Ba3LaCr2O8 (Amm2)

The starting structure is that of Sr3LaCo2O8 (Amm2), with Co replaced by Cr, and Sr replaced by Ba.

Method
VASP relaxed the atoms and the lattice in PBE+U, with PBE PAW potentials (O, Cr_pv, Ba_sv_GW, La), a 520 eV cutoff, Gaussian smearing of 0.05 eV, U = 3.7 eV on Cr d and 4×5×5 k-points along the computed cell's own vectors. r2SCAN was run once at that geometry, with no U, from the same starting spins. Its potential for Cr has the 3p shell in the core. The spins are collinear and spin–orbit coupling is left out, so no moment has an orbital part. An atom's moment is the part within a sphere round it, so the atoms' moments needn't add up to the cell's. In a test, such moments on V to Ni lay typically 0.2 to 0.4 μB from measured ordered moments. In a test, a search of spin orders like the one below ended with antiparallel spins for three in four known antiferromagnets, and with parallel ones for seven in eight ferromagnets.

Computing times, on virtual CPUs of a shared server
Method | k-points | Work | Runs | Total CPU time
PBE+U (VASP) | 4×5×5 | 1 cell of 14 atoms, relaxed | 11 | 8.5 h
r2SCAN (VASP) | 4×5×5 | 1 cell of 14 atoms, fixed geometry | 1 | 62 min
A total includes any relaxation, mostly from another method's geometry, and further runs for band edges, spin states, other properties or references, whose cells and meshes can differ.

The PBE+U formation energy is against the pure elements, each relaxed by the same method but with no U on Cr. It includes the fitted corrections of Wang et al. (2021) that the Materials Project uses: −0.687 eV for each O and −1.999 eV for each Cr. In a test on known compounds, such values lay typically 0.05 eV per atom from measured enthalpies, and over 0.18 in one case of ten. It doesn't show whether the crystal is stable against other compounds.

Structure
The crystal is orthorhombic, Amm2 (No. 38), with a = 5.640 Å, b = 5.658 Å, c = 13.016 Å. These and the sites are of the conventional cell, and the computed one has 14 atoms.

Element | Site | Position | Spin moment in PBE+U (μB) | Spin moment in r2SCAN (μB)
O | 2a | 0, 0, 0.1447 | 0.06 | 0.06
O | 2b | 1/2, 0, 0.6764 | −0.01 | −0.01
O | 2b | 1/2, 0, 0.3460 | −0.02 | −0.01
O | 2a | 0, 0, 0.8473 | 0.05 | 0.05
O | 8f | 0.2526, 0.2588, 0.4944 | 0.00 | 0.00
Cr | 2b | 1/2, 0, 0.4995 | 2.90 | 2.80
Cr | 2a | 0, 0, 0.9989 | −2.08 | −1.97
Ba | 2a | 0, 0, 0.3542 | 0.00 | 0.00
Ba | 2a | 0, 0, 0.6426 | 0.00 | 0.00
Ba | 2b | 1/2, 0, 0.1469 | 0.00 | 0.00
La | 2b | 1/2, 0, 0.8658 | 0.00 | 0.00

Results
Net spin moment of the 14-atom cell: PBE+U gives 1.00 μB, r2SCAN gives 1.00 μB
Formation energy: PBE+U gives −2.915 eV/atom
Volume: PBE+U gives 14.84 Å³ per atom

In PBE+U the state given has antiparallel spins that don't cancel, and a gap at the computed k-points. Its spins started with sizes of 4 μB on Cr. The crystal was first relaxed from a start with parallel spins, and two other patterns of signs were then tried at that geometry. The lower lay 111 meV per atom of Cr below the first state, so it was relaxed in its turn and is the one given. The first had parallel spins, with a net moment of 5.00 μB for this cell. An order that wasn't tried may lie lower. The relaxation kept the symmetry of the atoms and their starting spins. Any distortions of under 0.02 Å were then averaged out.